HfTi4C5 (R-3m)

The starting structure is that of TiC (Fm-3m), with 1/5 of the Ti replaced by Hf in one ordered arrangement.

The geometry is from r2SCAN (VASP, 520 eV cutoff) under symmetry constraints. Values from PBEsol (VASP) and the machine-learned potential PET-OMat-S follow a separate relaxation.

Computing times, on virtual CPUs of a shared Intel Xeon server
Method | k-points | One run
r2SCAN (VASP) | 11×11×11 | 3.9 min on 4 CPUs
PBEsol (VASP) | 11×11×11 | 3.1 min on 2 CPUs
v2-sregTM (VASP) | 11×11×11 | 3.9 min on 4 CPUs
PET-OMat-S | n/a | under 1 s on 1 CPU
One run is the wall time to compute the 10-atom cell from scratch, at fixed geometry with those k-points, plus any analysis of its bands, orbitals and charges, which differs between methods.

The formation energy's elemental references include diamond-cubic C. The density of states is a broadened average over interpolated bands, and can be 20% or more from the value at the Fermi level itself. The k-mesh alone can make changes of about 3% in the density of states, so its trend here is hardly resolved.

{"space_group": "R-3m (No. 166, hexagonal axes)", "abc_angstrom": [3.114, 3.114, 38.02], "angles": [90, 90, 120], "sites": [["C", "6c", 0, 0, 0.2027], ["C", "6c", 0, 0, 0.3986], ["C", "3a", 0, 0, 0], ["Ti", "6c", 0, 0, 0.0979], ["Ti", "6c", 0, 0, 0.3007], ["Hf", "3b", 0, 0, 0.5]]}

Property | Method and value
Formation energy (eV/atom) | r2SCAN gives −1.042, PBEsol gives −0.911, PET-OMat-S gives −0.867
Volume per atom (Å³) | r2SCAN gives 10.64, PBEsol gives 10.38, PET-OMat-S gives 10.70
Bulk modulus (GPa) | PET-OMat-S gives 241
Density of states at E_F (states/eV per atom) | r2SCAN gives 0.13, PBEsol gives 0.15

It has no band gap in r2SCAN, and the states at the Fermi level are mainly Ti d and C p.

At 0 K, PET-OMat-S finds no imaginary vibration in a supercell of 40 atoms.